Monoclinic FeIr4Ni2Pd from first principles

FeIr4Ni2Pd was derived from FeCo4Pd3 (Pm; itself made from Co by substitution) by replacing 66.7% of the Pd by Ni in an ordered pattern, then replacing Co by Ir.

Structure relaxed by r2SCAN in the program VASP. Also run on that structure: MGGAC (VASP). Relaxed separately: PBEsol (GPAW) and the machine-learned potential SevenNet-0.

Computing times, on virtual CPUs of a shared Intel Xeon server
Method | k-points | One run
r2SCAN (VASP) | 8×14×4 | not given
PBEsol (GPAW) | 8×14×4 | 17 min on 8 CPUs
MGGAC (VASP) | 8×14×4 | not given
SevenNet-0 | n/a | under 1 s on 1 CPU
PBEsol+DMFT (w2dynamics) | 14×8×4 | not given
One run is the wall time to compute the 8-atom cell from scratch, at fixed geometry with those k-points, plus any analysis of its bands, orbitals and charges, which differs between methods. DMFT's k-points and times are for primitive cells, which can have fewer atoms, and one run covers its bands and all the iterations of its loop.

r2SCAN tends to overstate a metal's moments. MGGAC is a meta-GGA whose exchange comes from a model hole and depends on the kinetic energy density alone. The density of states is a broadened average over interpolated bands, and can be 20% or more from the value at the Fermi level itself. The spins were started parallel, and another order may lie lower.

The crystal is monoclinic (Pm). Its primitive cell in fractional coordinates:
a, b, c = 4.576, 2.701, 8.859 Å; α, β, γ = 90°, 101.69°, 90°
Fe 0.2651 0 0.7445
Ir 0.7698 0.5 0.7518
Ir 0.2447 0.5 0.2487
Ir 0.0063 0.5 0.5028
Ir 0.7457 0 0.256
Ni 0.9837 0 0.0007
Ni 0.5068 0 0.5038
Pd 0.4779 0.5 0.9918

Property | r2SCAN | PBEsol | SevenNet-0 | MGGAC
Formation energy (eV/atom) | 0.022 | 0.045 | 0.055 | n/a
Spin moment per atom (μB) | 0.81 | 0.39 | n/a | 0.88
Volume per atom (Å³) | 13.40 | 12.98 | 13.41 | n/a
Bulk modulus (GPa) | n/a | n/a | 266 | n/a
Density of states at E_F (states/eV per atom) | 1.08 | 1.37 | n/a | 0.87

It has no band gap in r2SCAN, and the states at the Fermi level are mainly Ir d and Ni d. Dynamical mean-field theory (PBEsol+DMFT in w2dynamics; U = 6.6 eV and J = 0.82 eV on Fe d; U = 8.5 eV and J = 0.93 eV on Ni d; U = 5.1 eV and J = 0.7 eV on Pd d) describes the paramagnet at 600 K. Such results depend on U and J. The paramagnet is a bad metal, in which d electrons of Fe scatter too strongly to form quasiparticles, so it has no mass enhancement. It has unscreened d moments of up to 2.2 μB.

At 0 K, SevenNet-0 finds no imaginary vibration in a supercell of 64 atoms. In r2SCAN it is unstable against its elements.